Relaxed structures: PdSeS

One point defect at a time was put into PdSeS: S vacancy; Se vacancy; Pd vacancy (site 1 of 2). The perfect cell has 24 atoms. Its lattice was held, and the atoms relaxed.

A neutral S vacancy in PdSeS (P21/c), 24-atom cell, relaxed in PBEsol (VASP):
23
Lattice="-5.6394 0 -5.5439 5.7008 0 -5.6067 0.0307 -7.6823 -5.5753" pbc="T T T"
Pd 2.915 -7.675 -13.912
Pd 0.11 -4.05 -13.936
Se 0.734 -6.857 -13.353
Se -0.516 -3.169 -11.759
S -2.158 -7.074 -11.723
S 3.422 -7.155 -11.639
Pd 2.957 -4.107 -11.223
Pd -2.726 -3.935 -11.174
Pd 0.04 -7.412 -11.105
Se 0.741 -4.822 -10.557
S 3.536 -4.63 -8.994
S -2.117 -4.476 -8.995
Se -0.759 -0.622 -8.995
Pd 2.881 -7.15 -8.422
Pd 0.084 -3.953 -8.36
S 2.283 -3.369 -7.822
Se 0.597 -6.677 -7.731
S -3.419 -3.398 -7.742
Se -0.613 -3.074 -6.182
Pd 0.018 -7.496 -5.532
Se 0.704 -4.697 -5.034
S -3.494 -0.513 -4.922
Se -0.567 -0.671 -3.376

A neutral Se vacancy in PdSeS (P21/c), 24-atom cell, relaxed in PBEsol (VASP):
23
Lattice="-5.6394 0 -5.5439 5.7008 0 -5.6067 0.0307 -7.6823 -5.5753" pbc="T T T"
Pd 0.103 -7.653 -16.659
S 3.473 -7.273 -11.815
S -2.089 -7.238 -11.755
Se -0.597 -2.945 -11.735
Se 0.687 -4.594 -10.598
S -2.153 -4.358 -8.97
S 3.519 -4.295 -9.001
Se -0.289 -0.553 -8.599
Pd 0.027 -3.737 -8.415
Pd 2.793 -0.283 -8.393
Pd -2.763 -0.077 -8.316
Se 0.706 -6.931 -7.756
S -3.443 -3.193 -7.767
S 2.204 -3.175 -7.784
Se -0.596 -3 -6.187
Pd 0.001 -0.353 -5.73
Pd 2.834 -3.756 -5.594
Pd -2.827 -3.722 -5.57
Se 0.658 -4.65 -4.961
S -3.492 -0.662 -4.984
S 2.256 -0.702 -4.965
Se -0.654 -0.778 -3.426
Pd -0.002 -3.702 -2.809

A neutral Pd vacancy (site 1 of 2) in PdSeS (P21/c), 24-atom cell, relaxed in PBEsol (VASP):
23
Lattice="-5.6394 0 -5.5439 5.7008 0 -5.6067 0.0307 -7.6823 -5.5753" pbc="T T T"
Se 0.732 -6.823 -13.319
S 3.529 -7.084 -11.778
Se -0.685 -2.724 -11.792
S -2.12 -7.132 -11.738
Se 0.594 -4.358 -10.686
S 3.469 -4.484 -9.012
S -2.148 -4.317 -8.92
Se -0.565 -0.789 -8.913
Pd 0.046 -3.841 -8.363
Se 0.657 -6.893 -7.813
S 2.24 -3.365 -7.806
S -3.376 -3.198 -7.714
Se -0.502 -3.325 -6.04
Pd -2.804 -3.841 -5.56
Pd 2.866 -3.841 -5.591
Pd 0.031 0 -5.575
S 2.212 -0.551 -4.988
Se 0.777 -4.959 -4.934
S -3.437 -0.599 -4.948
Se -0.64 -0.86 -3.407
Pd -2.82 0 -2.772
Pd 2.85 0 -2.803
Pd 0 0 0
